Relaxed structures: GaTe

In GaTe, one Ga atom in 16 was replaced by Ca, Sc or Zr. All runs used one cell of 32 atoms, in which the atoms and the lattice relaxed.

Ca substituting for Ga in GaTe (P63/mmc), 1 in 16, relaxed in r2SCAN+rVV10:
32
Lattice="8.2007 0.0055 0.0179 -4.0956 7.0829 -0.1098 0.0358 -0.2337 16.9001" pbc="T T T"
Te -0.008 5.275 1.222
Te 4.114 4.772 1.767
Te 6.253 1.375 1.862
Te 1.879 1.441 2.003
Ga -2.001 6.084 2.795
Ga 2 6.06 2.792
Ga 4.113 2.358 2.973
Ca -0.151 3.303 3.365
Ga -1.936 5.701 5.264
Ga 1.987 5.709 5.255
Ga 4.152 2.206 5.424
Ga 0.082 1.533 5.592
Te 0.034 4.282 6.445
Te 4.121 4.651 6.52
Te 6.008 0.863 6.846
Te 2.308 0.847 6.854
Te -2.008 5.642 10.101
Te 2.081 5.647 10.111
Te 0.035 2.11 10.165
Te 4.137 2.111 10.162
Ga 2.085 0.944 11.423
Ga 6.181 0.947 11.435
Ga 0.034 4.488 11.387
Ga 4.135 4.487 11.371
Ga 0.029 4.53 13.819
Ga 4.131 4.508 13.798
Ga 2.079 0.993 13.854
Ga 6.177 0.997 13.868
Te -2.045 5.727 15.009
Te 2.099 5.727 15.016
Te 0.026 2.179 15.087
Te 4.123 2.176 15.107

Ca substituting for Ga in GaTe (P63/mmc), 1 in 16, relaxed in rVV10:
32
Lattice="8.3944 0.0036 0.0105 -4.194 7.2451 -0.0898 0.0217 -0.2012 16.832" pbc="T T T"
Te -0.002 5.437 1.214
Te 4.204 4.918 1.699
Te 6.409 1.457 1.817
Te 1.938 1.494 1.894
Ga 2.071 6.243 2.788
Ga -2.069 6.254 2.786
Ga 4.2 2.448 2.928
Ca -0.091 3.356 3.305
Ga -1.996 5.859 5.298
Ga 2.03 5.866 5.298
Ga 4.228 2.273 5.441
Ga 0.054 1.491 5.502
Te 0.021 4.363 6.405
Te 4.212 4.768 6.571
Te 2.337 0.893 6.891
Te 6.131 0.907 6.885
Te -2.072 5.798 10.02
Te 2.116 5.801 10.025
Te 0.021 2.184 10.073
Te 4.219 2.18 10.073
Ga 0.02 4.613 11.32
Ga 4.218 4.609 11.302
Ga 2.117 0.988 11.357
Ga 6.317 0.99 11.365
Ga 2.116 1.034 13.842
Ga 4.216 4.624 13.781
Ga 0.017 4.65 13.805
Ga 6.311 1.038 13.851
Te -2.107 5.868 15.024
Te 2.14 5.868 15.025
Te 0.016 2.245 15.103
Te 4.21 2.24 15.118

Sc substituting for Ga in GaTe (P63/mmc), 1 in 16, relaxed in r2SCAN+rVV10:
{"group": "P3m1", "cell": {"a": 8.178, "c": 17.057}, "sites": [["Ga", "1a", 0, 0, 0.3243], ["Ga", "1c", "2/3", "1/3", 0.6784], ["Ga", "1c", "2/3", "1/3", 0.8205], ["Ga", "3d", 0.0035, 0.5018, 0.1811], ["Ga", "3d", 0.0082, 0.5041, 0.3249], ["Ga", "3d", 0.1671, 0.3341, 0.6783], ["Ga", "3d", 0.1671, 0.3343, 0.8207], ["Sc", "1a", 0, 0, 0.1663], ["Te", "1a", 0, 0, 0.6057], ["Te", "1a", 0, 0, 0.8935], ["Te", "1c", "2/3", "1/3", 0.1096], ["Te", "1c", "2/3", "1/3", 0.3919], ["Te", "3d", 0.1678, 0.3355, 0.4008], ["Te", "3d", 0.1764, 0.3528, 0.0983], ["Te", "3d", 0.5002, 0.0005, 0.6049], ["Te", "3d", 0.5004, 0.0007, 0.8942]]}

Sc substituting for Ga in GaTe (P63/mmc), 1 in 16, relaxed in rVV10:
{"group": "P3m1", "cell": {"a": 8.366, "c": 16.959}, "sites": [["Ga", "1a", 0, 0, 0.3209], ["Ga", "1c", "2/3", "1/3", 0.6764], ["Ga", "1c", "2/3", "1/3", 0.8223], ["Ga", "3d", 0.0006, 0.5003, 0.1803], ["Ga", "3d", 0.0073, 0.5036, 0.3279], ["Ga", "3d", 0.167, 0.334, 0.6766], ["Ga", "3d", 0.1672, 0.3343, 0.823], ["Sc", "1a", 0, 0, 0.1595], ["Te", "1a", 0, 0, 0.6021], ["Te", "1a", 0, 0, 0.8975], ["Te", "1c", "2/3", "1/3", 0.105], ["Te", "1c", "2/3", "1/3", 0.3972], ["Te", "3d", 0.1664, 0.3327, 0.4034], ["Te", "3d", 0.1766, 0.3531, 0.0958], ["Te", "3d", 0.5002, 0.0004, 0.6013], ["Te", "3d", 0.5006, 0.0013, 0.898]]}

Zr substituting for Ga in GaTe (P63/mmc), 1 in 16, relaxed in r2SCAN+rVV10:
{"group": "P3m1", "cell": {"a": 8.184, "c": 17.006}, "sites": [["Ga", "1a", 0, 0, 0.3236], ["Ga", "1c", "2/3", "1/3", 0.6781], ["Ga", "1c", "2/3", "1/3", 0.8207], ["Ga", "3d", 0.0056, 0.5028, 0.326], ["Ga", "3d", 0.1669, 0.3339, 0.6781], ["Ga", "3d", 0.167, 0.334, 0.821], ["Ga", "3d", 0.5003, 0.0006, 0.1816], ["Te", "1a", 0, 0, 0.6052], ["Te", "1a", 0, 0, 0.8942], ["Te", "1c", "2/3", "1/3", 0.1078], ["Te", "1c", "2/3", "1/3", 0.3955], ["Te", "3d", 0.1669, 0.3338, 0.4007], ["Te", "3d", 0.1764, 0.3528, 0.0974], ["Te", "3d", 0.5002, 0.0003, 0.6046], ["Te", "3d", 0.5004, 0.0009, 0.8946], ["Zr", "1a", 0, 0, 0.163]]}

Zr substituting for Ga in GaTe (P63/mmc), 1 in 16, relaxed in rVV10:
{"group": "P3m1", "cell": {"a": 8.377, "c": 16.936}, "sites": [["Ga", "1a", 0, 0, 0.3198], ["Ga", "1c", "2/3", "1/3", 0.6758], ["Ga", "1c", "2/3", "1/3", 0.8221], ["Ga", "3d", 0.0044, 0.5022, 0.3298], ["Ga", "3d", 0.1668, 0.3335, 0.6764], ["Ga", "3d", 0.1669, 0.3338, 0.823], ["Ga", "3d", 0.5023, 0.0047, 0.1813], ["Te", "1a", 0, 0, 0.6014], ["Te", "1a", 0, 0, 0.8981], ["Te", "1c", "2/3", "1/3", 0.1023], ["Te", "1c", "2/3", "1/3", 0.4019], ["Te", "3d", 0.1646, 0.3292, 0.4033], ["Te", "3d", 0.1767, 0.3534, 0.0947], ["Te", "3d", 0.5, 0, 0.601], ["Te", "3d", 0.5007, 0.0015, 0.898], ["Zr", "1a", 0, 0, 0.1558]]}
